Crystal record: Mg2S3O (P21)

Mg2S3O was modelled from MgO2 (Pa-3) by replacing 75% of the O by S in an ordered pattern.

The geometry is from r2SCAN (our DFT code, 500 eV cutoff) under symmetry constraints. Single-point runs followed with the hybrid HSE06 (VASP) and LMBJ (VASP). Values from PBEsol (our DFT code) follow a separate relaxation.

Computing times, on virtual CPUs of a shared AMD EPYC server
Method | k-points | One run
r2SCAN (our DFT code) | 5×5×5 | 90 s on 1 CPU
PBEsol (our DFT code) | 5×5×5 | 36 s on 1 CPU
r2SCAN+D3(BJ)-ATM (our DFT code) | 5×5×5 | 45 s on 1 CPU
LMBJ (VASP) | 5×5×5 | not given
HSE06 (VASP) | 3×3×3 | not given
HSE06+BSE (VASP) | 5×5×5 | not given
One run is the wall time to compute the 12-atom cell from scratch, at fixed geometry with those k-points, plus any analysis of its bands, orbitals and charges, which differs between methods. The time of a method with +BSE in its name includes its semilocal bands and screening, but not the run whose gap it borrows.

The formation energy's elemental references include the S8 molecule. LMBJ is a local form of the modified Becke-Johnson model potential for band gaps.

The crystal is monoclinic (P21). Its primitive cell in extended XYZ format, in Å:
12
Lattice="5.857 -0.0137 0 -0.0135 5.8447 0 0 0 5.754" pbc="T T T"
S 2.267 2.328 2.27
S 3.489 3.56 3.409
S 0.648 3.51 5.147
S 5.283 2.264 0.532
S 5.42 0.48 3.417
S 3.352 5.344 0.54
O 0.531 5.349 2.349
O 2.384 0.489 5.226
Mg 0.337 5.835 0.197
Mg 2.578 0.003 3.074
Mg 2.892 2.539 5.619
Mg 0.023 3.299 2.742

Property | r2SCAN | HSE06 | PBEsol | LMBJ
Band gap (eV) | 2.02 | 2.82 | 1.56 | 2.94
Formation energy (eV/atom) | −1.272 | n/a | −1.162 | n/a
Volume per atom (Å³) | 16.41 | n/a | 16.12 | n/a
Mean static permittivity | 11.8 | n/a | 12.4 | n/a
Bulk modulus (GPa) | n/a | n/a | 72 | n/a
Harmonic-mean electron mass (m_e) | 1.195 | n/a | 1.155 | 1.354
Harmonic-mean hole mass (m_e) | 1.07 | n/a | 0.98 | 1.37
Mean electronic permittivity | 5.11 | n/a | 6.05 | n/a

In r2SCAN the gap is indirect; the valence edge is mainly S p; the conduction edge is mainly S p. Excitons were added by the Bethe-Salpeter equation (HSE06+BSE, in VASP), on r2SCAN bands moved rigidly to the gap of HSE06. In tests, such excitons' binding energies lay 10 to 90% above those of published calculations. The ions are held still. In a polar crystal their screening weakens the real binding, at times severalfold if it is well under 1 eV. In HSE06+BSE, the lowest direct exciton's binding energy is 0.59 eV. The binding energy counts from the smallest direct gap, and that exciton is dark or weak.

At 0 K, r2SCAN finds no imaginary vibration at the zone centre. Its r2SCAN energy of mixing from MgO2 and MgS2 in the Pa-3 structure is +50 meV/atom.